Relaxed structures: Sn2Mo2S7Se

One point defect at a time was put into Sn2Mo2S7Se: Se-on-Mo antisite (next to 6 S); Sn vacancy (next to 6 S). The perfect cell has 24 atoms. Its lattice was held, and the atoms relaxed.

A neutral Se-on-Mo antisite (next to 6 S) in Sn2Mo2S7Se (Pm), 24-atom cell, relaxed in PBE+D3(BJ) (VASP):
24
Lattice="0 -6.798 0 6.5807 -3.399 -0.0533 -0.092 3.399 10.829" pbc="T T T"
S 1.743 -5.083 1.099
S 1.743 -1.715 1.099
S 4.544 -6.798 1.151
S 4.664 -3.399 1.169
Mo 2.663 -3.399 2.447
Mo 2.621 -6.798 2.523
Sn 5.722 -8.472 2.833
Sn 5.722 -5.124 2.833
Se 1.617 -5.078 4.128
Se 1.617 -1.72 4.128
S 4.313 -6.798 4.242
S 4.398 -3.399 4.223
S 2.494 -3.399 6.532
S 5.342 -5.009 6.707
S 5.342 -1.789 6.707
S 2.335 0 6.749
Sn 1.007 -1.636 7.92
Sn 1.007 1.636 7.92
Mo 4.135 -3.399 8.21
Se 5.057 0 8.423
S 1.92 -3.399 9.473
S -0.05 0 9.532
S 3.955 -5.189 9.629
S 3.955 -1.609 9.629

A neutral Sn vacancy (next to 6 S) in Sn2Mo2S7Se (Pm), 24-atom cell, relaxed in PBE+D3(BJ) (VASP):
23
Lattice="0 -6.798 0 6.5807 -3.399 -0.0533 -0.092 3.399 10.829" pbc="T T T"
S 3.679 -6.76 0.917
S 3.679 -3.437 0.917
S 0.956 -5.099 1.148
S 0.963 -1.7 1.142
Mo 1.929 -6.786 2.556
Mo 1.929 -3.411 2.556
Sn 5.39 -8.498 2.652
Sn 5.434 -5.099 2.662
S 3.836 -6.788 3.921
S 3.836 -3.409 3.921
Se 1.045 -5.099 4.29
Se 1.087 -1.7 4.283
S 5.42 -5.099 6.58
S 5.348 -1.7 6.56
S 2.59 -3.467 6.995
S 2.59 0.068 6.995
Mo 4.595 -3.334 8.12
Sn 1.061 -1.7 8.099
Mo 4.595 -0.065 8.12
S 5.57 -1.7 9.532
S 5.523 -5.099 9.586
S 2.842 -3.431 9.817
S 2.842 0.032 9.817
